InGaAlSb3 (Cm)

This crystal was derived from InGaAlN3 (Cm; itself made from InN by substitution) by replacing N by Sb.

Method
PBE: plane-wave DFT (VASP), gave the structure
MACE-MPA-0: machine-learned potential, relaxed for itself
r2SCAN: meta-GGA DFT (VASP), at the PBE geometry

Computing times, on virtual CPUs of a shared server
Method | k-points | One run
PBE (VASP) | 6×6×3 | 3.6 min on 6 CPUs
r2SCAN (VASP) | 6×6×3 | 7 min on 12 CPUs
MACE-MPA-0 | n/a | under 1 s on 1 CPU
One run is the wall time to compute the 12-atom cell from scratch, at fixed geometry with those k-points, plus any analysis of its bands, orbitals and charges, which differs between methods.

Properties
Band gap (eV): PBE gives 0.00, r2SCAN gives 0.27
Formation energy (eV/atom): PBE gives −0.126, MACE-MPA-0 gives −0.144
Volume per atom (Å³): PBE gives 32.17, MACE-MPA-0 gives 31.76
Bulk modulus (GPa): MACE-MPA-0 gives 47

It has no band gap in PBE.

Stability
At 0 K, MACE-MPA-0 finds no imaginary vibration in a supercell of 24 atoms.

Structure
data_InGaAlSb3
_symmetry_space_group_name_H-M 'Cm'
_symmetry_Int_Tables_number 8
_cell_length_a 16.658
_cell_length_b 4.485
_cell_length_c 10.742
_cell_angle_alpha 90
_cell_angle_beta 105.86
_cell_angle_gamma 90
loop_
_atom_site_label
_atom_site_fract_x
_atom_site_fract_y
_atom_site_fract_z
Sb1 0.2633 0 0.3886
Sb2 0.9835 0 0.3367
Sb3 0.9309 0 0.7528
Sb4 0.6556 0 0.6927
Sb5 0.5961 0 0.0708
Sb6 0.3171 0 0.0139
Al1 0.7216 0 0.9511
Al2 0.4432 0 0.897
Ga1 0.3884 0 0.2708
Ga2 0.1097 0 0.2189
In1 0.0525 0 0.6121
In2 0.7781 0 0.5545

Al has 4 Sb at 2.69 to 2.74 Å; In has 4 Sb at 2.81 to 2.87 Å; Ga has 4 Sb at 2.69 to 2.73 Å.